Relaxed structures: Ga2PAs

The P and As atoms of Ga2PAs were arranged in different patterns on the sites that they share. All patterns used one cell of 16 atoms with 8 of these sites, and the atoms and the lattice relaxed.

Ga2PAs (R3m), R3m order with 25% unlike pairs, relaxed in PBE:
{"group": "R3m", "cell": {"a": 3.992, "c": 38.78}, "sites": [["As", "3a", 0, 0, 0.3137], ["As", "3a", 0, 0, 0.5614], ["Ga", "3a", 0, 0, 0.0024], ["Ga", "3a", 0, 0, 0.25], ["Ga", "3a", 0, 0, 0.4975], ["Ga", "3a", 0, 0, 0.7499], ["P", "3a", 0, 0, 0.0638], ["P", "3a", 0, 0, 0.8114]]}

Ga2PAs (R3m), R3m order with 50% unlike pairs, relaxed in PBE:
{"group": "R3m", "cell": {"a": 3.992, "c": 19.389}, "sites": [["As", "3a", 0, 0, 0.6275], ["Ga", "3a", 0, 0, 0.0048], ["Ga", "3a", 0, 0, 0.4998], ["P", "3a", 0, 0, 0.1276]]}

Ga2PAs (R3m), R3m order with 38% unlike pairs, relaxed in PBE:
{"group": "R3m", "cell": {"a": 3.992, "c": 77.559}, "sites": [["As", "3a", 0, 0, 0.1572], ["As", "3a", 0, 0, 0.281], ["As", "3a", 0, 0, 0.4072], ["As", "3a", 0, 0, 0.6572], ["Ga", "3a", 0, 0, 0.0015], ["Ga", "3a", 0, 0, 0.1252], ["Ga", "3a", 0, 0, 0.249], ["Ga", "3a", 0, 0, 0.3752], ["Ga", "3a", 0, 0, 0.5015], ["Ga", "3a", 0, 0, 0.6253], ["Ga", "3a", 0, 0, 0.7515], ["Ga", "3a", 0, 0, 0.8753], ["P", "3a", 0, 0, 0.0322], ["P", "3a", 0, 0, 0.5322], ["P", "3a", 0, 0, 0.7822], ["P", "3a", 0, 0, 0.906]]}

Ga2PAs (R3m), R3m order with 12% unlike pairs, relaxed in PBE:
{"group": "R3m", "cell": {"a": 3.992, "c": 77.565}, "sites": [["As", "3a", 0, 0, 0.3437], ["As", "3a", 0, 0, 0.5913], ["As", "3a", 0, 0, 0.7199], ["As", "3a", 0, 0, 0.9675], ["Ga", "3a", 0, 0, 0.1257], ["Ga", "3a", 0, 0, 0.247], ["Ga", "3a", 0, 0, 0.3756], ["Ga", "3a", 0, 0, 0.4994], ["Ga", "3a", 0, 0, 0.6232], ["Ga", "3a", 0, 0, 0.7519], ["Ga", "3a", 0, 0, 0.8732], ["Ga", "3a", 0, 0, 0.9994], ["P", "3a", 0, 0, 0.0949], ["P", "3a", 0, 0, 0.2163], ["P", "3a", 0, 0, 0.4687], ["P", "3a", 0, 0, 0.8425]]}
